Relaxed structures: CaRuO3

In CaRuO3, a fraction x of the Ca atoms was replaced by Mg. Every composition used one cell of 10 atoms with 2 of these sites, and the atoms and the lattice relaxed.

CaRuO3 (P6322), relaxed in LDA (Quantum ESPRESSO):
{"group": "P6_322", "cell": {"a": 5.37, "c": 5.073}, "sites": [["Ca", "2c", "1/3", "2/3", 0.25], ["O", "6g", 0, 0.2822, 0.5], ["Ru", "2b", 0, 0, 0.25]]}

CaRuO3 (P6322), relaxed in N12 (VASP):
{"group": "P6_322", "cell": {"a": 5.451, "c": 5.088}, "sites": [["Ca", "2c", "1/3", "2/3", 0.25], ["O", "6g", 0, 0.2803, 0.5], ["Ru", "2b", 0, 0, 0.25]]}

CaRuO3 (P6322), relaxed in HSE06 (our DFT code):
{"group": "P6_322", "cell": {"a": 5.496, "c": 5.062}, "sites": [["Ca", "2c", "1/3", "2/3", 0.25], ["O", "6g", 0, 0.2771, 0.5], ["Ru", "2b", 0, 0, 0.25]]}

CaRuO3 (P6322), relaxed in HSEsol (our DFT code):
{"group": "P6_322", "cell": {"a": 5.438, "c": 5.035}, "sites": [["Ca", "2c", "1/3", "2/3", 0.25], ["O", "6g", 0, 0.2781, 0.5], ["Ru", "2b", 0, 0, 0.25]]}

CaMgRu2O6 (P312), spin-polarized, not the ground state, relaxed in LDA (Quantum ESPRESSO) (doubtful):
{"group": "P312", "cell": {"a": 5.161, "c": 5.024}, "sites": [["Ca", "1f", "2/3", "1/3", 0.5], ["Mg", "1c", "1/3", "2/3", 0], ["O", "6l", 0.0186, 0.3045, 0.2427], ["Ru", "1a", 0, 0, 0], ["Ru", "1b", 0, 0, 0.5]]}

CaMgRu2O6 (P312), spin-polarized, not the ground state, relaxed in N12 (VASP):
{"group": "P312", "cell": {"a": 5.225, "c": 5.032}, "sites": [["Ca", "1f", "2/3", "1/3", 0.5], ["Mg", "1c", "1/3", "2/3", 0], ["O", "6l", 0.0193, 0.3042, 0.2409], ["Ru", "1a", 0, 0, 0], ["Ru", "1b", 0, 0, 0.5]]}

CaMgRu2O6 (P312), spin-polarized, not the ground state, relaxed in r2SCAN (our DFT code) (doubtful):
{"group": "P312", "cell": {"a": 5.269, "c": 5.034}, "sites": [["Ca", "1f", "2/3", "1/3", 0.5], ["Mg", "1c", "1/3", "2/3", 0], ["O", "6l", 0.0192, 0.3047, 0.2397], ["Ru", "1a", 0, 0, 0], ["Ru", "1b", 0, 0, 0.5]]}

CaMgRu2O6 (P312), spin-polarized, not the ground state, relaxed in HSE06 (our DFT code) (doubtful):
{"group": "P312", "cell": {"a": 5.255, "c": 5.074}, "sites": [["Ca", "1f", "2/3", "1/3", 0.5], ["Mg", "1c", "1/3", "2/3", 0], ["O", "6l", 0.0173, 0.3005, 0.2346], ["Ru", "1a", 0, 0, 0], ["Ru", "1b", 0, 0, 0.5]]}

CaMgRu2O6 (P312), spin-polarized, not the ground state, relaxed in HSEsol (our DFT code) (doubtful):
{"group": "P312", "cell": {"a": 5.207, "c": 5.036}, "sites": [["Ca", "1f", "2/3", "1/3", 0.5], ["Mg", "1c", "1/3", "2/3", 0], ["O", "6l", 0.0171, 0.3013, 0.2354], ["Ru", "1a", 0, 0, 0], ["Ru", "1b", 0, 0, 0.5]]}

MgRuO3 (P6322), relaxed in N12 (VASP):
{"group": "P6_322", "cell": {"a": 4.993, "c": 4.966}, "sites": [["Mg", "2c", "1/3", "2/3", 0.25], ["O", "6g", 0, 0.31, 0.5], ["Ru", "2b", 0, 0, 0.25]]}

MgRuO3 (P6322), relaxed in r2SCAN (our DFT code):
{"group": "P6_322", "cell": {"a": 5.025, "c": 4.981}, "sites": [["Mg", "2c", "1/3", "2/3", 0.25], ["O", "6g", 0, 0.3095, 0.5], ["Ru", "2b", 0, 0, 0.25]]}

MgRuO3 (P6322), relaxed in HSE06 (our DFT code):
{"group": "P6_322", "cell": {"a": 5.03, "c": 4.952}, "sites": [["Mg", "2c", "1/3", "2/3", 0.25], ["O", "6g", 0, 0.3062, 0.5], ["Ru", "2b", 0, 0, 0.25]]}

MgRuO3 (P6322), relaxed in HSEsol (our DFT code):
{"group": "P6_322", "cell": {"a": 4.985, "c": 4.927}, "sites": [["Mg", "2c", "1/3", "2/3", 0.25], ["O", "6g", 0, 0.3069, 0.5], ["Ru", "2b", 0, 0, 0.25]]}
